TaNb2S3Se3 (Cm)

TaNb2S3Se3 was modelled from TaMo2S3Se3 (Cm; itself made from MoS2 by substitution) by replacing Mo by Nb.

Method
rev-vdW-DF2: plane-wave DFT (VASP), gave the structure
r2SCAN+D3(BJ): meta-GGA DFT (VASP), at the rev-vdW-DF2 geometry

Computing times, on virtual CPUs of a shared Intel Xeon server
Method | k-points | One run
rev-vdW-DF2 (VASP) | 10×10×10 | not given
r2SCAN+D3(BJ) (VASP) | 10×10×10 | not given
PBEsol+DMFT (w2dynamics) | 10×10×10 | 23 min on 16 CPUs
One run is the wall time to compute the 9-atom cell from scratch, at fixed geometry with those k-points, plus any analysis of its bands, orbitals and charges, which differs between methods. DMFT's k-points and times are for primitive cells, which can have fewer atoms, and one run covers its bands and all the iterations of its loop.

The formation energy's elemental references include the S8 molecule. The density of states is a broadened average over interpolated bands, and can be 20% or more from the value at the Fermi level itself.

Structure
The crystal is monoclinic (Cm). Its primitive cell in JSON:
{"lattice_angstrom": [[0.0, -3.3856, 0.0], [-6.3267, 1.6928, -0.1036], [-1.2483, 1.6928, -8.7105]], "species": ["S", "S", "S", "Se", "Se", "Se", "Nb", "Nb", "Ta"], "fractional": [[0.2248, 0.2577, 0.1919], [0.0012, 0.7513, 0.2511], [0.5531, 0.242, 0.8641], [0.898, 0.273, 0.5231], [0.6574, 0.7331, 0.5816], [0.3255, 0.7279, 0.9231], [0.6637, 0.0045, 0.3228], [0.3347, 0.0014, 0.6679], [0.0057, 0.003, 0.0084]]}

Properties
Formation energy (eV/atom): rev-vdW-DF2 gives −1.033
Volume per atom (Å³): rev-vdW-DF2 gives 20.68
Density of states at E_F (states/eV per atom): rev-vdW-DF2 gives 0.82, r2SCAN+D3(BJ) gives 0.75

It has no band gap in rev-vdW-DF2, and the states at the Fermi level are mainly Nb d and Ta d. Dynamical mean-field theory (PBEsol+DMFT in w2dynamics; U = 3 eV and J = 0.48 eV on Nb d; a static U of 3 eV on S p and 3 eV on Se p) describes the paramagnet at 600 K. Such results depend on U and J, and some true Mott insulators stay metals. The paramagnet is a Fermi liquid. It has a mass enhancement of 1.1 and no large unscreened d moment.